Relaxed structures: Hf3TiFe8

Biaxial strain was applied to Hf3TiFe8 in the (10-10) plane. Positive strain is tensile. Indices refer to the conventional cell of the ordered crystal (R3m). On the cubic axes of the simpler crystal in which Ti and Hf aren't told apart, (10-10) is of the type {211}. The atoms and the rest of the lattice relaxed, so that the only stress is the imposed one.

Hf3TiFe8 (R3m), -1.5% biaxial strain in the (10-10) plane, spin-polarized, relaxed in PBEsol (doubtful):
{"group": "Cm", "cell": {"a": 8.465, "b": 4.755, "c": 8.278, "beta": 110.23}, "sites": [["Fe", "2a", 0.0637, 0.5, 0.1907], ["Fe", "2a", 0.0653, 0, 0.6958], ["Fe", "2a", 0.3136, 0, 0.9424], ["Fe", "2a", 0.3145, 0.5, 0.4433], ["Fe", "4b", 0.3133, 0.2506, 0.1907], ["Fe", "4b", 0.315, 0.2497, 0.6953], ["Hf", "2a", 0.0002, 0, 0.0003], ["Hf", "2a", 0.0029, 0.5, 0.5114], ["Hf", "2a", 0.127, 0, 0.3802], ["Ti", "2a", 0.1293, 0.5, 0.8831]]}

Hf3TiFe8 (R3m), -1.5% biaxial strain in the (10-10) plane, spin-polarized, relaxed in r2SCAN (doubtful):
{"group": "Cm", "cell": {"a": 8.632, "b": 4.864, "c": 8.458, "beta": 110.12}, "sites": [["Fe", "2a", 0.1857, 0, 0.5569], ["Fe", "2a", 0.1861, 0.5, 0.0572], ["Fe", "2a", 0.435, 0.5, 0.305], ["Fe", "2a", 0.4361, 0, 0.8085], ["Fe", "4b", 0.1853, 0.2503, 0.3053], ["Fe", "4b", 0.1863, 0.2497, 0.8085], ["Hf", "2a", 0.3726, 0.5, 0.6195], ["Hf", "2a", 0.4974, 0, 0.4895], ["Hf", "2a", 0.4998, 0.5, 0.9992], ["Ti", "2a", 0.371, 0, 0.1173]]}

Hf3TiFe8 (R3m), -0.75% biaxial strain in the (10-10) plane, spin-polarized, relaxed in PBEsol (doubtful):
{"group": "Cm", "cell": {"a": 8.413, "b": 4.792, "c": 8.321, "beta": 109.85}, "sites": [["Fe", "2a", 0.1856, 0, 0.5567], ["Fe", "2a", 0.1861, 0.5, 0.0575], ["Fe", "2a", 0.4347, 0.5, 0.3043], ["Fe", "2a", 0.4362, 0, 0.8093], ["Fe", "4b", 0.185, 0.2503, 0.3046], ["Fe", "4b", 0.1866, 0.2495, 0.8092], ["Hf", "2a", 0.3732, 0.5, 0.6201], ["Hf", "2a", 0.4966, 0, 0.4884], ["Hf", "2a", 0.4998, 0.5, 0.9996], ["Ti", "2a", 0.3716, 0, 0.1172]]}

Hf3TiFe8 (R3m), -0.75% biaxial strain in the (10-10) plane, spin-polarized, relaxed in r2SCAN (doubtful):
{"group": "Cm", "cell": {"a": 8.592, "b": 4.901, "c": 8.505, "beta": 109.8}, "sites": [["Fe", "2a", 0.0639, 0.5, 0.1915], ["Fe", "2a", 0.065, 0, 0.6949], ["Fe", "2a", 0.3141, 0, 0.9429], ["Fe", "2a", 0.3144, 0.5, 0.4432], ["Fe", "4b", 0.3138, 0.2502, 0.1916], ["Fe", "4b", 0.3148, 0.2498, 0.6947], ["Hf", "2a", 0.0003, 0, 0.001], ["Hf", "2a", 0.0031, 0.5, 0.5107], ["Hf", "2a", 0.127, 0, 0.3802], ["Ti", "2a", 0.1281, 0.5, 0.8823]]}

Hf3TiFe8 (R3m), +0.75% biaxial strain in the (10-10) plane, spin-polarized, relaxed in PBEsol (doubtful):
{"group": "Cm", "cell": {"a": 8.312, "b": 4.864, "c": 8.406, "beta": 109.09}, "sites": [["Fe", "2a", 0.1855, 0.5, 0.0574], ["Fe", "2a", 0.1856, 0, 0.5567], ["Fe", "2a", 0.4346, 0.5, 0.3045], ["Fe", "2a", 0.436, 0, 0.8091], ["Fe", "4b", 0.1848, 0.2503, 0.3043], ["Fe", "4b", 0.1865, 0.2496, 0.8091], ["Hf", "2a", 0.3738, 0.5, 0.6209], ["Hf", "2a", 0.4955, 0, 0.4878], ["Hf", "2a", 0.4998, 0.5, 0.9994], ["Ti", "2a", 0.3735, 0, 0.118]]}

Hf3TiFe8 (R3m), +0.75% biaxial strain in the (10-10) plane, spin-polarized, relaxed in r2SCAN (doubtful):
{"group": "Cm", "cell": {"a": 8.515, "b": 4.975, "c": 8.599, "beta": 109.16}, "sites": [["Fe", "2a", 0.1855, 0.5, 0.0571], ["Fe", "2a", 0.1855, 0, 0.5567], ["Fe", "2a", 0.4349, 0.5, 0.3053], ["Fe", "2a", 0.436, 0, 0.8083], ["Fe", "4b", 0.1851, 0.2501, 0.3052], ["Fe", "4b", 0.1861, 0.2499, 0.8083], ["Hf", "2a", 0.3738, 0.5, 0.6206], ["Hf", "2a", 0.4959, 0, 0.489], ["Hf", "2a", 0.4994, 0.5, 0.9984], ["Ti", "2a", 0.3735, 0, 0.1185]]}

Hf3TiFe8 (R3m), +1.5% biaxial strain in the (10-10) plane, spin-polarized, relaxed in PBEsol (doubtful):
{"group": "Cm", "cell": {"a": 8.262, "b": 4.9, "c": 8.45, "beta": 108.7}, "sites": [["Fe", "2a", 0.1851, 0.5, 0.0574], ["Fe", "2a", 0.1856, 0, 0.5567], ["Fe", "2a", 0.4346, 0.5, 0.3046], ["Fe", "2a", 0.4359, 0, 0.809], ["Fe", "4b", 0.1848, 0.2502, 0.3041], ["Fe", "4b", 0.1864, 0.2497, 0.8091], ["Hf", "2a", 0.3741, 0.5, 0.6213], ["Hf", "2a", 0.4949, 0, 0.4875], ["Hf", "2a", 0.4998, 0.5, 0.9993], ["Ti", "2a", 0.3744, 0, 0.1186]]}

Hf3TiFe8 (R3m), +1.5% biaxial strain in the (10-10) plane, spin-polarized, relaxed in r2SCAN (doubtful):
{"group": "Cm", "cell": {"a": 8.478, "b": 5.012, "c": 8.647, "beta": 108.84}, "sites": [["Fe", "2a", 0.1852, 0.5, 0.0571], ["Fe", "2a", 0.1855, 0, 0.5566], ["Fe", "2a", 0.4349, 0.5, 0.3054], ["Fe", "2a", 0.4359, 0, 0.8082], ["Fe", "4b", 0.185, 0.2501, 0.3051], ["Fe", "4b", 0.1861, 0.25, 0.8082], ["Hf", "2a", 0.3742, 0.5, 0.6209], ["Hf", "2a", 0.4955, 0, 0.4888], ["Hf", "2a", 0.4993, 0.5, 0.9982], ["Ti", "2a", 0.3742, 0, 0.1189]]}

Hf3TiFe8 (R3m), +1.5% biaxial strain in the (10-10) plane, other dimensions held, spin-polarized, relaxed in PBEsol (doubtful):
{"group": "Cm", "cell": {"a": 8.362, "b": 4.9, "c": 8.475, "beta": 109.2}, "sites": [["Fe", "2a", 0.1855, 0.5, 0.0573], ["Fe", "2a", 0.1856, 0, 0.5568], ["Fe", "2a", 0.4345, 0.5, 0.3047], ["Fe", "2a", 0.436, 0, 0.8089], ["Fe", "4b", 0.1848, 0.2504, 0.3044], ["Fe", "4b", 0.1865, 0.2497, 0.8091], ["Hf", "2a", 0.3739, 0.5, 0.621], ["Hf", "2a", 0.4952, 0, 0.4876], ["Hf", "2a", 0.4999, 0.5, 0.9995], ["Ti", "2a", 0.3738, 0, 0.1181]]}

Hf3TiFe8 (R3m), +1.5% biaxial strain in the (10-10) plane, other dimensions held, spin-polarized, relaxed in r2SCAN (doubtful):
{"group": "Cm", "cell": {"a": 8.553, "b": 5.012, "c": 8.666, "beta": 109.21}, "sites": [["Fe", "2a", 0.1854, 0.5, 0.0571], ["Fe", "2a", 0.1855, 0, 0.5566], ["Fe", "2a", 0.4349, 0.5, 0.3054], ["Fe", "2a", 0.436, 0, 0.8081], ["Fe", "4b", 0.185, 0.2502, 0.3052], ["Fe", "4b", 0.1861, 0.25, 0.8082], ["Hf", "2a", 0.374, 0.5, 0.6207], ["Hf", "2a", 0.4958, 0, 0.4891], ["Hf", "2a", 0.4993, 0.5, 0.9983], ["Ti", "2a", 0.3738, 0, 0.1185]]}
